Relaxed structures: BaZnPb

In BaZnPb, a fraction x of the Zn atoms was replaced by Ag. Every composition used one cell of 12 atoms with 4 of these sites, and the atoms and the lattice relaxed.

BaZnPb (Cmcm), relaxed in PBEsol (VASP):
{"group": "Cmcm", "cell": {"a": 4.772, "b": 8.262, "c": 9.65}, "sites": [["Ba", "4a", 0, 0, 0], ["Pb", "4c", 0, 0.3335, 0.75], ["Zn", "4c", 0, 0.3335, 0.25]]}

BaAgPb (Cmcm), relaxed in PBEsol (VASP):
{"group": "Cmcm", "cell": {"a": 4.922, "b": 8.587, "c": 9.032}, "sites": [["Ag", "4c", 0, 0.3346, 0.25], ["Ba", "4a", 0, 0, 0], ["Pb", "4c", 0, 0.3331, 0.75]]}
